CaPbP (P-6m2)

This crystal was derived from SrInAs (P-6m2; itself made from BaSi2 by substitution) by replacing As by P, then replacing In by Pb, then replacing Sr by Ca.

How was it computed?
We optimised the atoms and lattice with plane-wave PBE in Quantum ESPRESSO, keeping the symmetry. For comparison we relaxed it with the machine-learned potential MACE-MPA-0 and AM05 (VASP).

Computing times, on virtual CPUs of a shared server
Method | k-points | One run
PBE (Quantum ESPRESSO) | 9×9×9 | 52 s on 1 CPU
AM05 (VASP) | 9×9×9 | not given
r2SCAN (VASP) | 9×9×9 | not given
MACE-MPA-0 | n/a | under 1 s on 1 CPU
One run is the wall time to compute the 3-atom cell from scratch, at fixed geometry with those k-points, plus any analysis of its bands, orbitals and charges, which differs between methods.

A machine-learned potential finds that this structure, once disturbed, distorts and gains at least 241 meV per atom. The density of states is a broadened average over interpolated bands, and can be 20% or more from the value at the Fermi level itself. PBE: This metal's phonons change too much with the k-mesh or smearing to give. The formation energy's elemental references include orthorhombic P. The Fermi velocity is from interpolated bands, which at times puts it 10 to 20% too low.

Where are the atoms?
The crystal is hexagonal (P-6m2). Its primitive cell in extended XYZ format, in Å:
3
Lattice="4.8161 0 0 -2.408 4.1708 0 0 0 4.0935" pbc="T T T"
P 2.408 1.39 2.047
Ca 0 0 0
Pb 0 2.781 2.047

What does the calculation predict?
Property | Method and value
Formation energy (eV/atom) | PBE gives −0.326, MACE-MPA-0 gives −0.318, AM05 gives −0.315
Volume per atom (Å³) | PBE gives 27.41, MACE-MPA-0 gives 27.18, AM05 gives 26.22
Density of states at E_F (states/eV per atom) | PBE gives 0.40, AM05 gives 0.41
Mean Fermi velocity (10⁵ m/s) | PBE gives 6.2, AM05 gives 6.2

It has no band gap in PBE, and the states at the Fermi level are mainly Pb p, P p and Ca d.

What is known of its stability?
At 0 K, PBE finds no imaginary vibration at the zone centre, though local-orbital PBEsol in the program SIESTA finds it unstable against strain.